Relaxed structures: InGa7N8

In InGa7N8, every N atom was replaced by P, As or Sb. Each began in the structure of InGa7N8, and the atoms and the lattice relaxed within its symmetry.

InGa7P8 (P3m1), relaxed in LDA (VASP):
{"group": "P3m1", "cell": {"a": 3.838, "c": 25.39}, "sites": [["Ga", "1a", 0, 0, 0.5037], ["Ga", "1a", 0, 0, 0.7498], ["Ga", "1a", 0, 0, 0.9959], ["Ga", "1c", "2/3", "1/3", 0.119], ["Ga", "1c", "2/3", "1/3", 0.3808], ["Ga", "1c", "2/3", "1/3", 0.6268], ["Ga", "1c", "2/3", "1/3", 0.8729], ["In", "1a", 0, 0, 0.2486], ["P", "1a", 0, 0, 0.1496], ["P", "1a", 0, 0, 0.4113], ["P", "1a", 0, 0, 0.6574], ["P", "1a", 0, 0, 0.9035], ["P", "1c", "2/3", "1/3", 0.0266], ["P", "1c", "2/3", "1/3", 0.2892], ["P", "1c", "2/3", "1/3", 0.5344], ["P", "1c", "2/3", "1/3", 0.7805]]}

InGa7As8 (P3m1), relaxed in LDA (VASP):
{"group": "P3m1", "cell": {"a": 3.99, "c": 26.382}, "sites": [["As", "1a", 0, 0, 0.15], ["As", "1a", 0, 0, 0.4109], ["As", "1a", 0, 0, 0.6573], ["As", "1a", 0, 0, 0.9037], ["As", "1c", "2/3", "1/3", 0.0269], ["As", "1c", "2/3", "1/3", 0.2886], ["As", "1c", "2/3", "1/3", 0.5342], ["As", "1c", "2/3", "1/3", 0.7805], ["Ga", "1a", 0, 0, 0.5035], ["Ga", "1a", 0, 0, 0.7498], ["Ga", "1a", 0, 0, 0.9962], ["Ga", "1c", "2/3", "1/3", 0.1194], ["Ga", "1c", "2/3", "1/3", 0.3805], ["Ga", "1c", "2/3", "1/3", 0.6267], ["Ga", "1c", "2/3", "1/3", 0.873], ["In", "1a", 0, 0, 0.2488]]}
